Crystal record: TlInAs2P4Se12 (P1)

This crystal was modelled from TlSbP2S6 (P21) by replacing Sb by As, then replacing S by Se, then replacing 50% of the Tl by In in an ordered pattern.

VASP relaxed the cell in HSE06, with PBE PAW potentials (P, As, Se, In_d, Tl_d), a 450 eV cutoff, Gaussian smearing of 0.02 eV, 25% exact exchange screened at 0.2 1/Å, and energies, forces and stresses corrected to twice the k-points along each axis by r2SCAN's change. A copy was also relaxed with r2SCAN (VASP).

Computing times, on virtual CPUs of a shared Intel Xeon server
Method | k-points | One run
HSE06 (VASP) | 2×2×2 | not given
r2SCAN (VASP) | 3×3×2 | not given
MS2 (GPAW) | 3×3×2 | 38 min on 8 CPUs
DD-r2SCANH (VASP) | 2×2×1 | not given
One run is the wall time to compute the 20-atom cell from scratch, at fixed geometry with those k-points, plus any analysis of its bands, orbitals and charges, which differs between methods. One run of DD-r2SCANH (VASP) leaves out the run for its permittivity. Semilocal runs correct the energies, forces and stresses of HSE06 (VASP) for a coarse k-mesh, and a single run's time leaves them out.

Spin-orbit coupling is left out of the properties listed below, though the crystal holds Tl. The formation energy's elemental references include orthorhombic P. The HSE06 k-mesh is coarse, which can put its gap about 0.1 eV off.

The crystal is triclinic (P1). Its primitive cell in extended XYZ format, in Å:
20
Lattice="6.8452 0.002 -0.0808 0.0022 8.2777 -0.0142 -0.4635 -0.0178 10.2557" pbc="T T T"
P 1.153 2.569 3.345
P 5.229 6.709 6.803
P 1.943 4.202 2.024
P 4.468 0.072 8.143
Se 0.208 5.961 7.704
Se 6.184 1.813 2.428
Se 0.514 5.786 2.278
Se 5.924 1.633 7.888
Se 0.908 3.601 5.335
Se 5.451 7.736 4.812
Se 2.324 3.39 0.107
Se 4.115 7.559 10.061
Se 2.594 0.871 3.438
Se 3.773 5.026 6.739
Se 2.654 0.598 6.959
Se 3.739 4.7 3.246
As 2.213 5.631 4.896
As 4.151 1.496 5.261
In 1.008 0.091 0.127
Tl 5.282 4.2 10.028

Method | Band gap (eV) | Formation energy (eV/atom) | Volume per atom (Å³)
HSE06 | 1.89 | −0.181 | 29.04
r2SCAN | 1.28 | −0.189 | 27.91

In HSE06 the gap is indirect; the valence edge is mainly Se p and In s; the conduction edge is mainly Se p and As p. PBEsol in the program VASP disagrees on the volume per atom, giving 25.37 Å³.

At 0 K, the machine-learned potential MACE-MPA-0 finds no imaginary vibration in a supercell of 80 atoms.